Relaxed structures: Cu4O3

In Cu4O3, one Cu atom in 16 (2-fold site) was replaced by S, Ti or Mo. All runs used one cell of 28 atoms, in which the atoms and the lattice relaxed.

S substituting for Cu (2-fold site) in Cu4O3 (I41/amd), 1 in 16, spin-polarized, relaxed in r2SCAN:
28
Lattice="-2.8989 -2.9483 -4.9798 -2.8697 -2.8651 4.9114 -5.7945 5.8391 0.0333" pbc="T T T"
Cu -2.895 -1.609 -3.824
O -8.671 2.868 -2.583
O -5.776 2.898 -2.456
O -5.791 -0.043 -2.366
Cu -4.334 -2.96 -1.302
Cu -7.253 -0.011 -1.272
Cu -4.34 -0.001 -1.25
Cu -7.237 2.919 -1.233
O -8.687 0.045 -0.134
O -2.889 0.041 -0.133
O -5.776 -3.004 0.017
O -8.661 -2.872 -0.033
O -2.903 -2.899 -0.043
O -5.804 2.969 0.117
Cu -8.585 -1.425 1.214
S -5.775 -1.433 1.206
Cu -2.965 -1.442 1.198
Cu -8.672 1.486 1.223
Cu -2.89 1.473 1.24
Cu -5.785 1.607 1.325
Cu -5.788 4.393 1.257
O -2.889 0.006 2.445
O -5.773 0.138 2.395
O -8.657 2.927 2.579
Cu -4.297 -2.856 3.684
Cu -4.325 0.041 3.696
Cu -7.216 0.093 3.715
Cu -7.223 2.96 3.713

Mo substituting for Cu (2-fold site) in Cu4O3 (I41/amd), 1 in 16, spin-polarized, relaxed in r2SCAN:
28
Lattice="-2.9265 -2.9658 -4.981 -2.9435 -2.8966 4.9481 -5.8196 5.8127 0.0537" pbc="T T T"
O -5.829 -0.047 -4.935
Cu -2.899 -1.51 -3.684
Cu -5.846 1.404 -3.674
O -8.725 2.825 -2.57
O -5.823 2.872 -2.435
O -5.864 -0.074 -2.316
Cu -4.37 -2.99 -1.306
Cu -4.382 -0.027 -1.233
Cu -7.291 2.879 -1.206
Cu -4.393 2.936 -1.161
Cu -7.266 -0.071 -1.129
O -2.899 0.019 -0.151
O -8.783 -0.031 -0.097
O -2.94 -2.926 -0.032
O -5.843 -3.047 0.054
O -5.857 2.933 0.157
Mo -5.853 -1.476 1.241
Cu -2.917 -1.459 1.208
Cu -5.864 1.455 1.217
Cu -8.763 1.431 1.268
Cu -2.918 1.456 1.257
Cu -5.828 4.362 1.284
O -5.863 0.096 2.427
O -2.934 -0.008 2.468
O -8.744 2.892 2.632
Cu -4.441 -2.88 3.611
Cu -4.39 0.007 3.731
Cu -7.3 2.914 3.758
